Relaxed structures: BaPbTi2O6

The amount of Fe in BaPbTi2O6 was varied, by putting it in place of one Ti atom in cells of 40 and 20 atoms. In each cell the atoms and the lattice relaxed.

Fe substituting for Ti in BaPbTi2O6 (Imm2), 12.5% Fe, spin-polarized, relaxed in PBE:
40
Lattice="-5.7646 -0.0019 5.8654 -5.7646 0.0019 -5.8654 -5.7646 -7.835 0.0026" pbc="T T T"
O -8.632 -3.934 -5.702
O -10.131 -5.83 -4.256
O -7.24 -2.033 -4.257
Pb -8.577 -3.882 -3.234
Ti -11.529 -5.796 -3.079
Fe -5.765 -1.977 -3.101
O -11.529 -3.93 -2.774
O -5.765 -3.798 -2.839
O -5.765 -0.146 -2.841
O -12.985 -5.978 -1.333
O -10.073 -5.978 -1.333
O -7.225 -5.891 -1.339
O -10.092 -1.901 -1.316
O -7.273 -1.895 -1.268
O -4.256 -1.895 -1.268
Pb -5.765 -0.064 -0.325
Ti -14.415 -5.894 -0.161
Ti -8.643 -5.894 -0.161
Ba -5.765 -3.877 -0.09
Ti -8.696 -1.93 -0.122
Ti -2.833 -1.93 -0.122
Ba -11.529 -3.93 -0.043
O -14.454 -7.818 0.161
O -8.605 -7.818 0.161
O -8.662 -3.936 0.164
O -12.934 -5.822 1.622
O -10.124 -5.822 1.622
O -7.163 -5.832 1.609
O -10.054 -2.035 1.609
O -7.168 -2.009 1.632
O -4.361 -2.009 1.632
Pb -8.717 -3.884 2.631
Ti -11.529 -5.905 2.791
Ti -5.765 -1.978 2.807
Ba -8.675 -0.013 2.862
Ba -2.854 -0.013 2.862
O -11.529 -7.81 3.095
O -10.069 -5.893 4.527
O -7.202 -1.903 4.55
Pb -11.529 -7.816 5.621

Fe substituting for Ti in BaPbTi2O6 (Imm2), 25% Fe, spin-polarized, relaxed in PBE:
20
Lattice="-5.7828 0 0 0 0.008 -5.8923 0 -7.7594 0.0114" pbc="T T T"
O -2.891 -7.727 -5.698
O -2.891 -3.899 -5.72
O -4.389 -5.762 -4.263
O -1.394 -5.762 -4.263
O -4.322 -2.013 -4.249
O -1.46 -2.013 -4.249
Pb -2.891 -3.81 -3.242
Ti 0 -5.758 -3.099
Fe 0 -1.944 -3.098
Ba -2.891 -0.014 -3.018
O 0 -3.803 -2.821
O 0 -0.102 -2.838
O -4.323 -5.888 -1.343
O -1.46 -5.888 -1.343
O -4.295 -1.876 -1.279
O -1.488 -1.876 -1.279
Pb 0 -0.029 -0.303
Ti -2.891 -5.838 -0.171
Ba 0 -3.852 -0.063
Ti -2.891 -1.91 -0.114
